Orthorhombic Hf3Si3P8 from first principles

This crystal was modelled from Hf3Si3N8 (Imm2; itself made from Si3N4 by substitution) by replacing N by P.

VASP relaxed the cell in r2SCAN, with PBE PAW potentials (Si, P, Hf_pv), a 520 eV cutoff, Gaussian smearing of 0.1 eV. A copy was also relaxed with LDA (Quantum ESPRESSO) and the machine-learned potential PET-MAD-S 1.6.

Computing times, on virtual CPUs of a shared server
Method | k-points | One run
r2SCAN (VASP) | 8×8×8 | not given
LDA (Quantum ESPRESSO) | 8×8×8 | 4.1 min on 16 CPUs
PET-MAD-S 1.6 | n/a | under 1 s on 1 CPU
One run is the wall time to compute the 14-atom cell from scratch, at fixed geometry with those k-points, plus any analysis of its bands, orbitals and charges, which differs between methods.

The formation energy's elemental references include orthorhombic P. The density of states is a broadened average over interpolated bands, and can be 20% or more from the value at the Fermi level itself.

The crystal is orthorhombic (Imm2). Its primitive cell in POSCAR format:
Hf3Si3P8
1.0
-3.8187 3.562 5.1214
3.8187 -3.562 5.1214
3.8187 3.562 -5.1214
P Si Hf
8 3 3
Direct
0.1335 0.8405 0.707
0.0982 0.3511 0.7471
0.6334 0.8059 0.1724
0.6041 0.3511 0.2529
0.1335 0.4265 0.293
0.2187 0.9453 0.2734
0.6334 0.461 0.8276
0.6718 0.9453 0.7266
0.309 0.5712 0.7379
0.8333 0.5712 0.2621
0.0448 0.0448 0
0.3873 0.1427 0.7554
0.3873 0.6319 0.2446
0.6615 0.1615 0.5

Formation energy (eV/atom): r2SCAN gives −0.384, LDA gives −0.337, PET-MAD-S 1.6 gives −0.407
Volume per atom (Å³): r2SCAN gives 19.90, LDA gives 18.96, PET-MAD-S 1.6 gives 20.06
Density of states within 0.4 eV of E_F (states/eV per atom): r2SCAN gives 0.28, LDA gives 0.36

It has no band gap in r2SCAN, and the states at the Fermi level are mainly Hf d and P p.

At 0 K, PET-MAD-S 1.6 finds almost no stiffness against one strain.